Computed properties of SbNbBi2Br2 (P-6m2)

This crystal was derived from SbTaAs2Cl2 (P-6m2; itself made from NbSe2 by substitution) by replacing As by Bi, then replacing Cl by I, then replacing Ta by Nb, then replacing I by Br.

Structure relaxed by PBE+D3(BJ) in the program VASP.

Computing times, on virtual CPUs of a shared server
Method | k-points | One run
PBE+D3(BJ) (VASP) | 12×12×3 | not given
MS2 (GPAW) | 12×12×3 | 4.9 min on 2 CPUs
One run is the wall time to compute the 6-atom cell from scratch, at fixed geometry with those k-points, plus any analysis of its bands, orbitals and charges, which differs between methods.

A machine-learned potential finds that this structure, once disturbed, distorts and gains at least 131 meV per atom. The density of states is a broadened average over interpolated bands, and can be 20% or more from the value at the Fermi level itself. The formation energy's elemental references include the Br2 molecule.

The crystal is hexagonal (P-6m2). Its primitive cell in extended XYZ format, in Å:
6
Lattice="3.4301 0 0 -1.715 2.9705 0 0 0 15.2354" pbc="T T T"
Br 0 1.98 12.988
Br 0 1.98 2.247
Bi 1.715 0.99 5.338
Bi 1.715 0.99 9.898
Sb 0 0 0
Nb 0 0 7.618

Formation energy (eV/atom): PBE+D3(BJ) gives −0.119
Volume per atom (Å³): PBE+D3(BJ) gives 25.87
Density of states at E_F (states/eV per atom): PBE+D3(BJ) gives 0.50

It has no band gap in PBE+D3(BJ).